Relaxed structures: BiRhI6

A uniaxial stress strained BiRhI6 along [100]. Positive strain is tensile. Indices refer to the conventional cell of the ordered crystal (C2). The atoms and the rest of the lattice relaxed, so that the only stress is the imposed one.

BiRhI6 (C2), -0.75% uniaxial strain along [100], relaxed in r2SCAN+D3(BJ):
{"group": "C2", "cell": {"a": 7.253, "b": 12.689, "c": 7.121, "beta": 109.27}, "sites": [["Bi", "2a", 0, 0.9993, 0], ["I", "4c", 0.2208, 0.518, 0.243], ["I", "4c", 0.2239, 0.6702, 0.7648], ["I", "4c", 0.2293, 0.8126, 0.2459], ["Rh", "2a", 0, 0.667, 0]]}

BiRhI6 (C2), -0.75% uniaxial strain along [100], relaxed in rVV10:
{"group": "C2", "cell": {"a": 7.295, "b": 12.731, "c": 7.059, "beta": 109.67}, "sites": [["Bi", "2a", 0, 0.9992, 0], ["I", "4c", 0.2211, 0.515, 0.2513], ["I", "4c", 0.2249, 0.6732, 0.7588], ["I", "4c", 0.2379, 0.8127, 0.2557], ["Rh", "2a", 0, 0.667, 0]]}

BiRhI6 (C2), -0.75% uniaxial strain along [100], relaxed in HSE06+D3(BJ):
{"group": "C2", "cell": {"a": 7.079, "b": 12.396, "c": 6.925, "beta": 109.61}, "sites": [["Bi", "2a", 0, 0.999, 0], ["I", "4c", 0.2203, 0.5151, 0.2497], ["I", "4c", 0.2251, 0.6737, 0.7604], ["I", "4c", 0.2385, 0.8122, 0.2529], ["Rh", "2a", 0, 0.6669, 0]]}

BiRhI6 (C2), -1.5% uniaxial strain along [100], relaxed in r2SCAN+D3(BJ):
{"group": "C2", "cell": {"a": 7.198, "b": 12.719, "c": 7.127, "beta": 109.14}, "sites": [["Bi", "2a", 0, 0.9987, 0], ["I", "4c", 0.2202, 0.5183, 0.2437], ["I", "4c", 0.2258, 0.6703, 0.7649], ["I", "4c", 0.2302, 0.8124, 0.2457], ["Rh", "2a", 0, 0.6671, 0]]}

BiRhI6 (C2), -1.5% uniaxial strain along [100], relaxed in rVV10:
{"group": "C2", "cell": {"a": 7.239, "b": 12.761, "c": 7.065, "beta": 109.5}, "sites": [["Bi", "2a", 0, 0.9986, 0], ["I", "4c", 0.2203, 0.5153, 0.252], ["I", "4c", 0.2268, 0.6732, 0.7588], ["I", "4c", 0.2386, 0.8125, 0.2553], ["Rh", "2a", 0, 0.6671, 0]]}

BiRhI6 (C2), -1.5% uniaxial strain along [100], relaxed in HSE06+D3(BJ):
{"group": "C2", "cell": {"a": 7.026, "b": 12.425, "c": 6.93, "beta": 109.45}, "sites": [["Bi", "2a", 0, 0.9985, 0], ["I", "4c", 0.2195, 0.5154, 0.2505], ["I", "4c", 0.227, 0.6737, 0.7605], ["I", "4c", 0.239, 0.812, 0.2526], ["Rh", "2a", 0, 0.667, 0]]}

BiRhI6 (C2), -2.25% uniaxial strain along [100], relaxed in r2SCAN+D3(BJ):
{"group": "C2", "cell": {"a": 7.144, "b": 12.75, "c": 7.132, "beta": 109.0}, "sites": [["Bi", "2a", 0, 0.9981, 0], ["I", "4c", 0.2195, 0.5187, 0.2445], ["I", "4c", 0.2277, 0.6704, 0.7649], ["I", "4c", 0.2309, 0.8123, 0.2454], ["Rh", "2a", 0, 0.6672, 0]]}

BiRhI6 (C2), -2.25% uniaxial strain along [100], relaxed in rVV10:
{"group": "C2", "cell": {"a": 7.184, "b": 12.791, "c": 7.072, "beta": 109.33}, "sites": [["Bi", "2a", 0, 0.9981, 0], ["I", "4c", 0.2195, 0.5157, 0.2527], ["I", "4c", 0.2287, 0.6732, 0.7587], ["I", "4c", 0.2391, 0.8124, 0.2548], ["Rh", "2a", 0, 0.6672, 0]]}

BiRhI6 (C2), -2.25% uniaxial strain along [100], relaxed in HSE06+D3(BJ):
{"group": "C2", "cell": {"a": 6.972, "b": 12.454, "c": 6.935, "beta": 109.28}, "sites": [["Bi", "2a", 0, 0.998, 0], ["I", "4c", 0.2187, 0.5157, 0.2513], ["I", "4c", 0.2289, 0.6738, 0.7605], ["I", "4c", 0.2394, 0.8119, 0.2524], ["Rh", "2a", 0, 0.6671, 0]]}

BiRhI6 (C2), -2.25% uniaxial strain along [100], other dimensions held, relaxed in r2SCAN+D3(BJ):
{"group": "C2", "cell": {"a": 7.144, "b": 12.659, "c": 7.098, "beta": 108.99}, "sites": [["Bi", "2a", 0, 0.9985, 0], ["I", "4c", 0.2192, 0.5175, 0.2454], ["I", "4c", 0.2273, 0.6712, 0.7637], ["I", "4c", 0.2322, 0.8124, 0.2472], ["Rh", "2a", 0, 0.6671, 0]]}

BiRhI6 (C2), -2.25% uniaxial strain along [100], other dimensions held, relaxed in rVV10:
{"group": "C2", "cell": {"a": 7.184, "b": 12.704, "c": 7.033, "beta": 109.43}, "sites": [["Bi", "2a", 0, 0.9984, 0], ["I", "4c", 0.2197, 0.5145, 0.2539], ["I", "4c", 0.2282, 0.6741, 0.7576], ["I", "4c", 0.241, 0.8126, 0.2568], ["Rh", "2a", 0, 0.6671, 0]]}

BiRhI6 (C2), -2.25% uniaxial strain along [100], other dimensions held, relaxed in HSE06+D3(BJ):
{"group": "C2", "cell": {"a": 6.972, "b": 12.368, "c": 6.904, "beta": 109.35}, "sites": [["Bi", "2a", 0, 0.9983, 0], ["I", "4c", 0.2189, 0.5147, 0.2523], ["I", "4c", 0.2282, 0.6746, 0.7592], ["I", "4c", 0.2412, 0.812, 0.254], ["Rh", "2a", 0, 0.667, 0]]}
